Relaxed structures: Ti5Nb2NiSi8

Biaxial strain was applied to Ti5Nb2NiSi8 in the (001) plane. Positive strain is tensile. Indices refer to the conventional cell of the ordered crystal (Pm). The atoms and the rest of the lattice relaxed, so that the only stress is the imposed one.

Ti5Nb2NiSi8 (Pm), relaxed in r2SCAN (VASP):
{"group": "Pm", "cell": {"a": 4.948, "b": 3.613, "c": 13.271, "beta": 95.43}, "sites": [["Nb", "1a", 0.495, 0, 0.5384], ["Nb", "1b", 0.3781, 0.5, 0.9751], ["Ni", "1a", 0.7874, 0, 0.7511], ["Si", "1a", 0.0388, 0, 0.6088], ["Si", "1a", 0.1736, 0, 0.8571], ["Si", "1a", 0.4273, 0, 0.1125], ["Si", "1a", 0.7282, 0, 0.3576], ["Si", "1b", 0.1358, 0.5, 0.1475], ["Si", "1b", 0.4446, 0.5, 0.3964], ["Si", "1b", 0.7515, 0.5, 0.6501], ["Si", "1b", 0.8088, 0.5, 0.8722], ["Ti", "1a", 0.1877, 0, 0.2882], ["Ti", "1a", 0.8869, 0, 0.0313], ["Ti", "1b", 0.2818, 0.5, 0.7255], ["Ti", "1b", 0.6792, 0.5, 0.219], ["Ti", "1b", 0.9833, 0.5, 0.4693]]}

Ti5Nb2NiSi8 (Pm), -1% biaxial strain in the (001) plane, relaxed in PBEsol (Quantum ESPRESSO):
{"group": "Pm", "cell": {"a": 4.864, "b": 3.568, "c": 13.334, "beta": 95.96}, "sites": [["Nb", "1a", 0.4966, 0, 0.5364], ["Nb", "1b", 0.3746, 0.5, 0.9768], ["Ni", "1a", 0.7826, 0, 0.7506], ["Si", "1a", 0.0446, 0, 0.6094], ["Si", "1a", 0.1792, 0, 0.8565], ["Si", "1a", 0.4295, 0, 0.1137], ["Si", "1a", 0.7317, 0, 0.3579], ["Si", "1b", 0.1307, 0.5, 0.1474], ["Si", "1b", 0.4418, 0.5, 0.3954], ["Si", "1b", 0.7524, 0.5, 0.6488], ["Si", "1b", 0.8006, 0.5, 0.8724], ["Ti", "1a", 0.187, 0, 0.287], ["Ti", "1a", 0.8847, 0, 0.0301], ["Ti", "1b", 0.289, 0.5, 0.7266], ["Ti", "1b", 0.6783, 0.5, 0.2206], ["Ti", "1b", 0.9848, 0.5, 0.4702]]}

Ti5Nb2NiSi8 (Pm), -1% biaxial strain in the (001) plane, relaxed in r2SCAN (VASP):
{"group": "Pm", "cell": {"a": 4.898, "b": 3.577, "c": 13.415, "beta": 95.6}, "sites": [["Nb", "1a", 0.4965, 0, 0.5371], ["Nb", "1b", 0.3757, 0.5, 0.9762], ["Ni", "1a", 0.7876, 0, 0.7501], ["Si", "1a", 0.0428, 0, 0.6094], ["Si", "1a", 0.172, 0, 0.8575], ["Si", "1a", 0.4279, 0, 0.1131], ["Si", "1a", 0.7303, 0, 0.3579], ["Si", "1b", 0.1336, 0.5, 0.1474], ["Si", "1b", 0.444, 0.5, 0.3959], ["Si", "1b", 0.7528, 0.5, 0.649], ["Si", "1b", 0.8027, 0.5, 0.8717], ["Ti", "1a", 0.1877, 0, 0.2873], ["Ti", "1a", 0.8854, 0, 0.0307], ["Ti", "1b", 0.2856, 0.5, 0.7268], ["Ti", "1b", 0.6788, 0.5, 0.22], ["Ti", "1b", 0.9846, 0.5, 0.4699]]}

Ti5Nb2NiSi8 (Pm), +1% biaxial strain in the (001) plane, relaxed in PBEsol (Quantum ESPRESSO):
{"group": "Pm", "cell": {"a": 4.962, "b": 3.64, "c": 13.028, "beta": 95.58}, "sites": [["Nb", "1a", 0.492, 0, 0.5392], ["Nb", "1b", 0.3809, 0.5, 0.9742], ["Ni", "1a", 0.7795, 0, 0.7541], ["Si", "1a", 0.0348, 0, 0.6086], ["Si", "1a", 0.1842, 0, 0.855], ["Si", "1a", 0.429, 0, 0.1123], ["Si", "1a", 0.7271, 0, 0.3574], ["Si", "1b", 0.1359, 0.5, 0.1474], ["Si", "1b", 0.4424, 0.5, 0.3963], ["Si", "1b", 0.7489, 0.5, 0.6513], ["Si", "1b", 0.8172, 0.5, 0.8739], ["Ti", "1a", 0.1865, 0, 0.2887], ["Ti", "1a", 0.8882, 0, 0.0306], ["Ti", "1b", 0.2806, 0.5, 0.7233], ["Ti", "1b", 0.6797, 0.5, 0.2186], ["Ti", "1b", 0.9813, 0.5, 0.4692]]}

Ti5Nb2NiSi8 (Pm), +1% biaxial strain in the (001) plane, relaxed in r2SCAN (VASP):
{"group": "Pm", "cell": {"a": 4.997, "b": 3.649, "c": 13.126, "beta": 95.17}, "sites": [["Nb", "1a", 0.4921, 0, 0.5397], ["Nb", "1b", 0.3819, 0.5, 0.9738], ["Ni", "1a", 0.7877, 0, 0.7531], ["Si", "1a", 0.0331, 0, 0.6083], ["Si", "1a", 0.1784, 0, 0.8562], ["Si", "1a", 0.4274, 0, 0.1118], ["Si", "1a", 0.7255, 0, 0.3574], ["Si", "1b", 0.1384, 0.5, 0.1474], ["Si", "1b", 0.4441, 0.5, 0.3968], ["Si", "1b", 0.7484, 0.5, 0.6515], ["Si", "1b", 0.8189, 0.5, 0.8732], ["Ti", "1a", 0.1874, 0, 0.2889], ["Ti", "1a", 0.8891, 0, 0.0314], ["Ti", "1b", 0.2755, 0.5, 0.7236], ["Ti", "1b", 0.6796, 0.5, 0.2181], ["Ti", "1b", 0.9805, 0.5, 0.4688]]}

Ti5Nb2NiSi8 (Pm), +2% biaxial strain in the (001) plane, relaxed in PBEsol (Quantum ESPRESSO):
{"group": "Pm", "cell": {"a": 5.012, "b": 3.676, "c": 12.854, "beta": 95.13}, "sites": [["Nb", "1a", 0.4868, 0, 0.5408], ["Nb", "1b", 0.3876, 0.5, 0.9718], ["Ni", "1a", 0.7749, 0, 0.7581], ["Si", "1a", 0.0255, 0, 0.6083], ["Si", "1a", 0.1907, 0, 0.8533], ["Si", "1a", 0.4309, 0, 0.111], ["Si", "1a", 0.724, 0, 0.3572], ["Si", "1b", 0.1404, 0.5, 0.1468], ["Si", "1b", 0.4409, 0.5, 0.3966], ["Si", "1b", 0.743, 0.5, 0.6534], ["Si", "1b", 0.8351, 0.5, 0.8758], ["Ti", "1a", 0.1862, 0, 0.2892], ["Ti", "1a", 0.8927, 0, 0.0305], ["Ti", "1b", 0.271, 0.5, 0.7207], ["Ti", "1b", 0.6814, 0.5, 0.2174], ["Ti", "1b", 0.9769, 0.5, 0.469]]}

Ti5Nb2NiSi8 (Pm), +2% biaxial strain in the (001) plane, relaxed in r2SCAN (VASP):
{"group": "Pm", "cell": {"a": 5.047, "b": 3.685, "c": 12.975, "beta": 94.81}, "sites": [["Nb", "1a", 0.4879, 0, 0.541], ["Nb", "1b", 0.387, 0.5, 0.9721], ["Ni", "1a", 0.7872, 0, 0.7561], ["Si", "1a", 0.0255, 0, 0.6078], ["Si", "1a", 0.1856, 0, 0.8549], ["Si", "1a", 0.4285, 0, 0.1108], ["Si", "1a", 0.7225, 0, 0.3573], ["Si", "1b", 0.1417, 0.5, 0.1471], ["Si", "1b", 0.4426, 0.5, 0.3971], ["Si", "1b", 0.7434, 0.5, 0.6534], ["Si", "1b", 0.8333, 0.5, 0.8748], ["Ti", "1a", 0.1869, 0, 0.2895], ["Ti", "1a", 0.8926, 0, 0.0313], ["Ti", "1b", 0.2668, 0.5, 0.7213], ["Ti", "1b", 0.6805, 0.5, 0.2171], ["Ti", "1b", 0.9764, 0.5, 0.4685]]}

Ti5Nb2NiSi8 (Pm), +2% biaxial strain in the (001) plane, other dimensions held, relaxed in PBEsol (Quantum ESPRESSO):
{"group": "Pm", "cell": {"a": 5.012, "b": 3.676, "c": 13.185, "beta": 95.94}, "sites": [["Nb", "1a", 0.4961, 0, 0.5389], ["Nb", "1b", 0.3758, 0.5, 0.9751], ["Ni", "1a", 0.7867, 0, 0.7514], ["Si", "1a", 0.0401, 0, 0.6083], ["Si", "1a", 0.178, 0, 0.8563], ["Si", "1a", 0.4267, 0, 0.1125], ["Si", "1a", 0.7281, 0, 0.3576], ["Si", "1b", 0.1341, 0.5, 0.1477], ["Si", "1b", 0.4445, 0.5, 0.3967], ["Si", "1b", 0.7531, 0.5, 0.6505], ["Si", "1b", 0.8048, 0.5, 0.8725], ["Ti", "1a", 0.1873, 0, 0.2889], ["Ti", "1a", 0.886, 0, 0.0313], ["Ti", "1b", 0.2848, 0.5, 0.7245], ["Ti", "1b", 0.6781, 0.5, 0.2188], ["Ti", "1b", 0.9838, 0.5, 0.469]]}

Ti5Nb2NiSi8 (Pm), +2% biaxial strain in the (001) plane, other dimensions held, relaxed in r2SCAN (VASP):
{"group": "Pm", "cell": {"a": 5.047, "b": 3.685, "c": 13.275, "beta": 95.55}, "sites": [["Nb", "1a", 0.4961, 0, 0.5395], ["Nb", "1b", 0.3773, 0.5, 0.9746], ["Ni", "1a", 0.7937, 0, 0.7507], ["Si", "1a", 0.0382, 0, 0.6079], ["Si", "1a", 0.1718, 0, 0.8575], ["Si", "1a", 0.4251, 0, 0.112], ["Si", "1a", 0.7265, 0, 0.3575], ["Si", "1b", 0.1368, 0.5, 0.1477], ["Si", "1b", 0.4462, 0.5, 0.3971], ["Si", "1b", 0.7527, 0.5, 0.6508], ["Si", "1b", 0.8078, 0.5, 0.8719], ["Ti", "1a", 0.1882, 0, 0.2891], ["Ti", "1a", 0.887, 0, 0.0322], ["Ti", "1b", 0.2793, 0.5, 0.7246], ["Ti", "1b", 0.6783, 0.5, 0.2183], ["Ti", "1b", 0.983, 0.5, 0.4687]]}
